Crystal record: FeCo6Pd2 (C2/m)

The starting structure is that of Co2Pd (P-3m1), with 1/3 of the Pd replaced by Fe in one ordered arrangement.

How was it computed?
We optimised the atoms and lattice with plane-wave r2SCAN in VASP, keeping the symmetry. For comparison we relaxed it with PBEsol (VASP) and the machine-learned potential MACE-MPA-0.

Computing times, on virtual CPUs of a shared Intel Xeon server
Method | k-points | One run
r2SCAN (VASP) | 11×11×11 | not given
r2SCAN (GPAW) | 11×11×11 | 3.2 h on 8 CPUs
PBEsol (VASP) | 11×11×11 | not given
SCAN+rVV10 (VASP) | 11×11×11 | not given
MACE-MPA-0 | n/a | under 1 s on 1 CPU
PBEsol+DMFT (w2dynamics) | 14×14×14 | not given
One run is the wall time to compute the 9-atom cell from scratch, at fixed geometry with those k-points, plus any analysis of its bands, orbitals and charges, which differs between methods. DMFT's k-points and times are for primitive cells, which can have fewer atoms, and one run covers its bands and all the iterations of its loop.

r2SCAN tends to overstate a metal's moments. The density of states is a broadened average over interpolated bands, and can be 20% or more from the value at the Fermi level itself. The spins were started parallel, and another order may lie lower.

Where are the atoms?
Monoclinic, C2/m (No. 12), with a = 13.304 Å, b = 2.586 Å, c = 7.646 Å, β = 124.9°
Fe 2a (0, 0, 0)
Co 4i (0.1056, 0, 0.652), 4i (0.5604, 0, 0.344), 4i (0.2245, 0, 0.345)
Pd 4i (0.3379, 0, 0.000)

What is known of its stability?
At 0 K, MACE-MPA-0 finds no imaginary vibration in a supercell of 36 atoms. In r2SCAN it is unstable against its elements.

What does the calculation predict?
Property | Method and value
Formation energy (eV/atom) | r2SCAN gives 0.023, PBEsol gives 0.063, MACE-MPA-0 gives 0.058
Spin moment per atom (μB) | r2SCAN gives 1.64, PBEsol gives 1.49
Volume per atom (Å³) | r2SCAN gives 11.98, PBEsol gives 11.57, MACE-MPA-0 gives 12.29
Bulk modulus (GPa) | MACE-MPA-0 gives 174
Density of states within 0.4 eV of E_F (states/eV per atom) | r2SCAN gives 0.78, PBEsol gives 0.98

It has no band gap in r2SCAN, and the states at the Fermi level are mainly Co d. Dynamical mean-field theory (PBEsol+DMFT in w2dynamics; U = 7.3 eV and J = 0.88 eV on Co d; U = 6.6 eV and J = 0.82 eV on Fe d; U = 5.1 eV and J = 0.7 eV on Pd d) describes the paramagnet at 600 K. Such results depend on U and J. The paramagnet is a metal whose carriers scatter off the localised d electrons of Fe, so no mass enhancement is given. It has unscreened d moments of up to 2.6 μB.